CdAg4Sb2 (R-3m)

CdAg4Sb2 was built from NaCu4Sb2 (R-3m) by replacing Cu by Pt, then replacing Pt by Ag, then replacing Na by Cd.

We optimised the atoms and lattice with plane-wave PBE, keeping the symmetry. For comparison we relaxed it with the machine-learned potential PET-MAD-S 1.6.

Computing times, on virtual CPUs of a shared Intel Xeon (Granite Rapids) server
Method | k-points | One run
PBE | 9×9×9 | 3.1 min on 1 CPU
PET-MAD-S 1.6 | n/a | under 1 s on 1 CPU
One run is the wall time to compute the 7-atom cell from scratch, at fixed geometry with those k-points, plus any analysis of its bands, orbitals and charges, which differs between methods.

A machine-learned potential finds that this structure, once disturbed, distorts and gains at least 48 meV per atom. The density of states is a broadened average over interpolated bands, and can be 20% or more from the value at the Fermi level itself.

The crystal is trigonal (R-3m). Its primitive cell in JSON:
{"lattice_angstrom": [[-4.7192, 0.0, 0.0], [2.3596, -4.0869, 0.0], [2.3596, 1.3623, 8.0756]], "species": ["Cd", "Ag", "Ag", "Ag", "Ag", "Sb", "Sb"], "fractional": [[0.0, 0.0, 0.0], [0.7075, 0.8538, 0.5613], [0.2925, 0.1462, 0.4387], [0.1204, 0.5602, 0.6806], [0.8796, 0.4398, 0.3194], [0.4667, 0.7333, 0.2], [0.5333, 0.2667, 0.8]]}

Property | PBE | PET-MAD-S 1.6
Formation energy (eV/atom) | 0.069 | 0.068
Volume per atom (Å³) | 22.25 | 21.77
Density of states at E_F (states/eV per atom) | 0.33 | n/a

It has no band gap in PBE, and the states at the Fermi level are mainly Sb p.

At 0 K, PET-MAD-S 1.6 finds almost no stiffness against one strain. In PBE it is unstable against its elements.